Relaxed structures: SrNiO2

Films of SrNiO2 with (001) faces were cut to different thicknesses. Each has the bulk's composition, and bare surfaces. The in-plane lattice was held at the bulk's, and all atoms relaxed.

SrNiO2 (Cmcm), spin-polarized, relaxed in PBEsol (VASP):
{"group": "Cmcm", "cell": {"a": 3.661, "b": 16.118, "c": 3.707}, "sites": [["Ni", "4c", 0, 0.0646, 0.75], ["O", "4c", 0, 0.0512, 0.25], ["O", "4c", 0, 0.1803, 0.75], ["Sr", "4c", 0, 0.3333, 0.75]]}

The (001) surface of SrNiO2 (Cmcm), 3.7 Å film, spin-polarized, relaxed in PBEsol (VASP):
8
Lattice="8.2642 -0.001 0 -0.8105 3.5702 0 0 0 14.8538" pbc="T T F"
O 0.789 0.179 6.323
Sr 2.195 2.375 6.575
O 4.713 2.947 6.735
Ni 6.505 3.354 6.668
O 2.741 0.622 8.119
Ni 0.948 0.215 8.186
Sr 5.259 1.194 8.279
O 6.665 3.39 8.531

The (001) surface of SrNiO2 (Cmcm), 5.6 Å film, spin-polarized, relaxed in PBEsol (VASP):
12
Lattice="8.2642 -0.001 0 -0.8105 3.5702 0 0 0 16.7077" pbc="T T F"
O 0.828 0.188 6.492
O 4.689 2.941 6.54
Ni 6.447 3.341 6.451
Sr 2.16 2.367 6.573
Ni 0.939 0.213 8.354
O 2.781 0.631 8.354
Sr 5.303 1.204 8.354
O 6.626 3.381 8.354
Sr 2.16 2.367 10.135
O 0.828 0.188 10.216
O 4.689 2.941 10.168
Ni 6.447 3.341 10.256

The (001) surface of SrNiO2 (Cmcm), 7.4 Å film, spin-polarized, relaxed in PBEsol (VASP):
16
Lattice="8.2642 -0.001 0 -0.8105 3.5702 0 0 0 18.5615" pbc="T T F"
Ni 6.395 3.329 6.45
O 0.747 0.17 6.459
Sr 2.154 2.366 6.558
O 4.632 2.929 6.552
O 2.78 0.631 8.217
Ni 0.938 0.213 8.286
Sr 5.259 1.194 8.287
O 6.598 3.375 8.429
O 0.856 0.194 10.133
Sr 2.194 2.375 10.274
O 4.674 2.938 10.345
Ni 6.515 3.356 10.275
O 2.822 0.641 12.01
Sr 5.3 1.203 12.004
Ni 1.058 0.24 12.112
O 6.707 3.4 12.102
